Monoclinic Mg3CdZn2S6 from first principles

Mg3CdZn2S6 was derived from Mg3CdZn2O6 (Pm; itself made from ZnO by substitution) by replacing O by S.

VASP relaxed the cell in r2SCAN, with PBE PAW potentials (Mg, S, Zn, Cd), a 520 eV cutoff, Gaussian smearing of 0.02 eV. That geometry also served for the hybrid HSE06@PBE (GPAW). A copy was also relaxed with PBE (VASP).

Computing times, on virtual CPUs of a shared server
Method | k-points | One run
r2SCAN (VASP) | 4×6×3 | not given
r2SCAN (GPAW) | 4×6×3 | 22 min on 8 CPUs
PBE (VASP) | 4×6×3 | not given
mBJ (VASP) | 4×6×3 | not given
HSE06@PBE (GPAW) | 2×4×2 | 5 min on 4 CPUs
One run is the wall time to compute the 12-atom cell from scratch, at fixed geometry with those k-points, plus any analysis of its bands, orbitals and charges, which differs between methods.

The formation energy's elemental references include the S8 molecule.

The crystal is monoclinic (Pm). Its primitive cell in POSCAR format:
Mg3CdZn2S6
1.0
-6.8492 0 -0.0036
0 -3.9596 0
0.0051 0 9.7359
S Mg Zn Cd
6 3 2 1
Direct
0.6674 0 0.0851
0.3435 0 0.4316
0.9988 0 0.7403
0.1662 0.5 0.0738
0.8235 0.5 0.4273
0.5007 0.5 0.7449
0.9975 0 0.9921
0.6682 0 0.3368
0.5028 0.5 0.9962
0.3339 0 0.6704
0.832 0.5 0.6668
0.1654 0.5 0.3346

At 0 K, the machine-learned potential SevenNet-0 finds no imaginary vibration in a supercell of 48 atoms.

Property | r2SCAN | HSE06@PBE | PBE
Band gap (eV) | 2.74 | 3.22 | 2.11
Formation energy (eV/atom) | −1.269 | n/a | −1.067
Volume per atom (Å³) | 22.00 | n/a | 22.57
Harmonic-mean electron mass (m_e) | 0.226 | n/a | 0.202
Harmonic-mean hole mass (m_e) | 0.63 | n/a | 0.57

In r2SCAN the gap is direct; the valence edge is mainly S p; the conduction edge is mainly S s and Zn s. mBJ in the program VASP disagrees on the harmonic-mean hole mass, giving 0.85 m_e.